Relaxed structures: Al2Cu

One point defect at a time was put into Al2Cu: Al vacancy; Cu vacancy; Al-on-Cu antisite. The perfect cell has 24 atoms. Its lattice was held, and the atoms relaxed.

A neutral Al vacancy in Al2Cu (Fm-3m), 24-atom cell, relaxed in r2SCAN (VASP):
{"group": "F-43m", "cell": {"a": 11.463}, "sites": [["Al", "4b", 0, 0, 0.5], ["Al", "4c", 0.25, 0.25, 0.25], ["Al", "4d", 0.25, 0.25, 0.75], ["Al", "24f", 0, 0, 0.248], ["Al", "24g", 0.0012, 0.25, 0.75], ["Cu", "16e", 0.1249, 0.1249, 0.6249], ["Cu", "16e", 0.1265, 0.1265, 0.1265]]}

A neutral Al vacancy in Al2Cu (Fm-3m), 24-atom cell, relaxed in PBEsol (Quantum ESPRESSO):
{"group": "F-43m", "cell": {"a": 11.442}, "sites": [["Al", "4a", 0, 0, 0], ["Al", "4c", 0.25, 0.25, 0.25], ["Al", "4d", 0.25, 0.25, 0.75], ["Al", "24f", 0, 0, 0.2529], ["Al", "24g", 0.001, 0.25, 0.75], ["Cu", "16e", 0.1249, 0.1249, 0.8751], ["Cu", "16e", 0.1262, 0.1262, 0.3738]]}

A neutral Cu vacancy in Al2Cu (Fm-3m), 24-atom cell, relaxed in r2SCAN (VASP):
{"group": "Fm-3m", "cell": {"a": 11.463}, "sites": [["Al", "32f", 0.1243, 0.1243, 0.3757], ["Al", "32f", 0.1253, 0.1253, 0.1253], ["Cu", "4a", 0, 0, 0], ["Cu", "24d", 0, 0.25, 0.25]]}

A neutral Al-on-Cu antisite in Al2Cu (Fm-3m), 24-atom cell, relaxed in r2SCAN (VASP):
{"group": "Fm-3m", "cell": {"a": 11.463}, "sites": [["Al", "4b", 0, 0, 0.5], ["Al", "32f", 0.1238, 0.1238, 0.1238], ["Al", "32f", 0.1315, 0.1315, 0.3685], ["Cu", "4a", 0, 0, 0], ["Cu", "24d", 0, 0.25, 0.25]]}
